Relaxed structures: LiCoO2

In LiCoO2, a fraction x of the Li atoms was replaced by Na. Every composition used one cell of 12 atoms with 3 of these sites, and the atoms and the lattice relaxed.

NaLi2Co3O6 (C2/m), relaxed in PBE (GPAW):
{"group": "C2/m", "cell": {"a": 5.006, "b": 8.664, "c": 5.166, "beta": 108.93}, "sites": [["Co", "2d", 0, 0.5, 0.5], ["Co", "4h", 0, 0.1663, 0.5], ["Li", "4g", 0, 0.3345, 0], ["Na", "2a", 0, 0, 0], ["O", "4i", 0.2431, 0, 0.7059], ["O", "8j", 0.2316, 0.3296, 0.7049]]}

Na2LiCo3O6 (C2/m), relaxed in PBEsol (VASP):
{"group": "C2/m", "cell": {"a": 4.974, "b": 8.611, "c": 5.248, "beta": 108.44}, "sites": [["Co", "2d", 0, 0.5, 0.5], ["Co", "4h", 0, 0.1669, 0.5], ["Li", "2a", 0, 0, 0], ["Na", "4g", 0, 0.3331, 0], ["O", "4i", 0.2252, 0, 0.6949], ["O", "8j", 0.235, 0.3366, 0.695]]}

Na2LiCo3O6 (C2/m), relaxed in PBE (GPAW):
{"group": "C2/m", "cell": {"a": 5.046, "b": 8.738, "c": 5.329, "beta": 108.44}, "sites": [["Co", "2d", 0, 0.5, 0.5], ["Co", "4h", 0, 0.1667, 0.5], ["Li", "2a", 0, 0, 0], ["Na", "4g", 0, 0.3331, 0], ["O", "4i", 0.2257, 0, 0.696], ["O", "8j", 0.2353, 0.3366, 0.696]]}
